Relaxed structures: CsLiZrF6

Biaxial strain was applied to CsLiZrF6 in the (0001) plane. Positive strain is tensile. The atoms and the rest of the lattice relaxed, so that the only stress is the imposed one.

CsLiZrF6 (P312), -3% biaxial strain in the (0001) plane, relaxed in HSE06 (VASP):
{"group": "P312", "cell": {"a": 5.34, "c": 6.671}, "sites": [["Cs", "1a", 0, 0, 0], ["F", "6l", 0.3862, 0.0023, 0.328], ["Li", "1d", "1/3", "2/3", 0.5], ["Zr", "1f", "2/3", "1/3", 0.5]]}

CsLiZrF6 (P312), -3% biaxial strain in the (0001) plane, relaxed in PBEsol (Quantum ESPRESSO):
{"group": "P312", "cell": {"a": 5.312, "c": 6.574}, "sites": [["Cs", "1a", 0, 0, 0], ["F", "6l", 0.385, 0.0014, 0.3252], ["Li", "1d", "1/3", "2/3", 0.5], ["Zr", "1f", "2/3", "1/3", 0.5]]}

CsLiZrF6 (P312), -3% biaxial strain in the (0001) plane, relaxed in r2SCAN (VASP):
{"group": "P312", "cell": {"a": 5.274, "c": 6.675}, "sites": [["Cs", "1a", 0, 0, 0], ["F", "6l", 0.0023, 0.3832, 0.3279], ["Li", "1d", "1/3", "2/3", 0.5], ["Zr", "1f", "2/3", "1/3", 0.5]]}

CsLiZrF6 (P312), -1.5% biaxial strain in the (0001) plane, relaxed in HSE06 (VASP):
{"group": "P312", "cell": {"a": 5.422, "c": 6.592}, "sites": [["Cs", "1a", 0, 0, 0], ["F", "6l", 0.3917, 0.0051, 0.3264], ["Li", "1d", "1/3", "2/3", 0.5], ["Zr", "1f", "2/3", "1/3", 0.5]]}

CsLiZrF6 (P312), -1.5% biaxial strain in the (0001) plane, relaxed in PBEsol (Quantum ESPRESSO):
{"group": "P312", "cell": {"a": 5.395, "c": 6.492}, "sites": [["Cs", "1a", 0, 0, 0], ["F", "6l", 0.3908, 0.0041, 0.3235], ["Li", "1d", "1/3", "2/3", 0.5], ["Zr", "1f", "2/3", "1/3", 0.5]]}

CsLiZrF6 (P312), -1.5% biaxial strain in the (0001) plane, relaxed in r2SCAN (VASP):
{"group": "P312", "cell": {"a": 5.356, "c": 6.592}, "sites": [["Cs", "1a", 0, 0, 0], ["F", "6l", 0.3872, 0.0002, 0.3261], ["Li", "1d", "1/3", "2/3", 0.5], ["Zr", "1f", "2/3", "1/3", 0.5]]}

CsLiZrF6 (P312), +1.5% biaxial strain in the (0001) plane, relaxed in HSE06 (VASP):
{"group": "P312", "cell": {"a": 5.588, "c": 6.437}, "sites": [["Cs", "1a", 0, 0, 0], ["F", "6l", 0.4012, 0.0112, 0.3232], ["Li", "1d", "1/3", "2/3", 0.5], ["Zr", "1f", "2/3", "1/3", 0.5]]}

CsLiZrF6 (P312), +1.5% biaxial strain in the (0001) plane, relaxed in PBEsol (Quantum ESPRESSO):
{"group": "P312", "cell": {"a": 5.559, "c": 6.331}, "sites": [["Cs", "1a", 0, 0, 0], ["F", "6l", 0.4004, 0.0101, 0.3201], ["Li", "1d", "1/3", "2/3", 0.5], ["Zr", "1f", "2/3", "1/3", 0.5]]}

CsLiZrF6 (P312), +1.5% biaxial strain in the (0001) plane, relaxed in r2SCAN (VASP):
{"group": "P312", "cell": {"a": 5.519, "c": 6.404}, "sites": [["Cs", "1a", 0, 0, 0], ["F", "6l", 0.3988, 0.0057, 0.3217], ["Li", "1d", "1/3", "2/3", 0.5], ["Zr", "1f", "2/3", "1/3", 0.5]]}

CsLiZrF6 (P312), +3% biaxial strain in the (0001) plane, relaxed in HSE06 (VASP):
{"group": "P312", "cell": {"a": 5.67, "c": 6.359}, "sites": [["Cs", "1a", 0, 0, 0], ["F", "6l", 0.405, 0.0145, 0.3216], ["Li", "1d", "1/3", "2/3", 0.5], ["Zr", "1f", "2/3", "1/3", 0.5]]}

CsLiZrF6 (P312), +3% biaxial strain in the (0001) plane, relaxed in PBEsol (Quantum ESPRESSO):
{"group": "P312", "cell": {"a": 5.641, "c": 6.253}, "sites": [["Cs", "1a", 0, 0, 0], ["F", "6l", 0.4042, 0.0134, 0.3185], ["Li", "1d", "1/3", "2/3", 0.5], ["Zr", "1f", "2/3", "1/3", 0.5]]}

CsLiZrF6 (P312), +3% biaxial strain in the (0001) plane, relaxed in r2SCAN (VASP):
{"group": "P312", "cell": {"a": 5.601, "c": 6.319}, "sites": [["Cs", "1a", 0, 0, 0], ["F", "6l", 0.4035, 0.0088, 0.3197], ["Li", "1d", "1/3", "2/3", 0.5], ["Zr", "1f", "2/3", "1/3", 0.5]]}

CsLiZrF6 (P312), +3% biaxial strain in the (0001) plane, other dimensions held, relaxed in HSE06 (VASP):
{"group": "P312", "cell": {"a": 5.67, "c": 6.508}, "sites": [["Cs", "1a", 0, 0, 0], ["F", "6l", 0.4042, 0.0151, 0.3253], ["Li", "1d", "1/3", "2/3", 0.5], ["Zr", "1f", "2/3", "1/3", 0.5]]}

CsLiZrF6 (P312), +3% biaxial strain in the (0001) plane, other dimensions held, relaxed in PBEsol (Quantum ESPRESSO):
{"group": "P312", "cell": {"a": 5.641, "c": 6.405}, "sites": [["Cs", "1a", 0, 0, 0], ["F", "6l", 0.403, 0.0141, 0.3224], ["Li", "1d", "1/3", "2/3", 0.5], ["Zr", "1f", "2/3", "1/3", 0.5]]}

CsLiZrF6 (P312), +3% biaxial strain in the (0001) plane, other dimensions held, relaxed in r2SCAN (VASP):
{"group": "P312", "cell": {"a": 5.601, "c": 6.488}, "sites": [["Cs", "1a", 0, 0, 0], ["F", "6l", 0.4015, 0.0096, 0.3242], ["Li", "1d", "1/3", "2/3", 0.5], ["Zr", "1f", "2/3", "1/3", 0.5]]}
